Crystal record: CoCu (Fd-3m)

CoCu was built from CoCu (C2/m; itself made from Cu by substitution) by rearranging the Co and Cu atoms into a pattern of space group Fd-3m.

Method
Structure relaxed by PBEsol in the program GPAW. Relaxed separately: the machine-learned potential PET-OMat-S.

Computing times, on virtual CPUs of a shared server
Method | k-points | One run
PBEsol (GPAW) | 8×8×8 | 2.3 min on 4 CPUs
PET-OMat-S | n/a | under 1 s on 1 CPU
One run is the wall time to compute the 8-atom cell from scratch, at fixed geometry with those k-points, plus any analysis of its bands, orbitals and charges, which differs between methods.

The density of states is a broadened average over interpolated bands, and can be 20% or more from the value at the Fermi level itself. Bulk CoCu (Fd-3m order) was computed with parallel spins. At its relaxed geometry under PBEsol, one antiparallel start ends about 160 meV per magnetic atom higher, and no other order was tried.

Structure
The crystal is cubic (Fd-3m). Its primitive cell in POSCAR format:
CoCu
1.0
-4.2456 2.5178 0.6995
-4.2809 -2.4673 0.6634
3.4845 -0.0505 3.5651
Co Cu
4 4
Direct
0 0 0
0 0.5 0
0.5 0 0
0 0 0.5
0.5 0.5 0
0 0.5 0.5
0.5 0 0.5
0.5 0.5 0.5

Properties
Property | PBEsol | PET-OMat-S
Formation energy (eV/atom) | 0.138 | 0.135
Spin moment per atom (μB) | 0.80 | n/a
Volume per atom (Å³) | 10.95 | 11.30
Bulk modulus (GPa) | n/a | 169
Density of states within 0.4 eV of E_F (states/eV per atom) | 0.92 | n/a

It has no band gap in PBEsol, and the states at the Fermi level are mainly Co d.

Stability
At 0 K, PET-OMat-S finds no imaginary vibration in a supercell of 64 atoms. In PBEsol it is unstable against its elements.